Orthorhombic SrPb3Te4 from first principles

This crystal was built from SrPb3S4 (Cmmm) by replacing S by Te.

How was it computed?
r2SCAN: meta-GGA DFT (our DFT code), gave the structure
HSE06: hybrid DFT (VASP), at the r2SCAN geometry
PBEsol: plane-wave DFT (our DFT code), relaxed for itself
PET-OMat-S: machine-learned potential, relaxed for itself

Computing times, on virtual CPUs of a shared AMD EPYC server
Method | k-points | One run
r2SCAN (our DFT code) | 4×4×6 | 80 s on 1 CPU
PBEsol (our DFT code) | 4×4×6 | 45 s on 1 CPU
HLE17 (VASP) | 4×4×6 | not given
mBJ (VASP) | 4×4×6 | not given
HSE06 (VASP) | 2×2×4 | not given
RS-DDH (our DFT code) | 2×2×4 | 60 s on 1 CPU
PET-OMat-S | n/a | under 1 s on 1 CPU
One run is the wall time to compute the 8-atom cell from scratch, at fixed geometry with those k-points, plus any analysis of its bands, orbitals and charges, which differs between methods. One run of RS-DDH (our DFT code) leaves out the run for its permittivity.

Spin-orbit coupling is left out of the properties listed below, though the crystal holds Pb and Te.

Where are the atoms?
The crystal is orthorhombic (Cmmm). Its primitive cell in fractional coordinates:
a, b, c = 8.071, 8.071, 4.655 Å; α, β, γ = 90°, 90°, 109.44°
Te 0.2535 0.2535 0.5
Te 0.7465 0.7465 0.5
Te 0.7481 0.2519 0
Te 0.2519 0.7481 0
Sr 0 0 0
Pb 0.5 0.5 0
Pb 0 0.5 0.5
Pb 0.5 0 0.5

Sr has 6 Te at 3.32 Å.

What is known of its stability?
At 0 K, r2SCAN finds a vibration that is very soft or unstable.

What does the calculation predict?
Property | r2SCAN | HSE06 | PBEsol | PET-OMat-S
Band gap (eV) | 1.32 | 1.46 | 0.92 | n/a
Formation energy (eV/atom) | −0.881 | n/a | −0.701 | −0.737
Volume per atom (Å³) | 35.74 | n/a | 34.26 | 36.19
Bulk modulus (GPa) | n/a | n/a | 42 | 36
Mean electronic permittivity | 14.50 | n/a | n/a | n/a
Shear modulus (GPa) | n/a | n/a | 23 | 19
Debye temperature from elasticity (K) | n/a | n/a | 181 | 165
Highest TO phonon at Γ (cm⁻¹) | 124 | n/a | 125 | 116

In r2SCAN the gap is nearly direct; the valence edge is mainly Te p and Pb s; the conduction edge is mainly Pb p.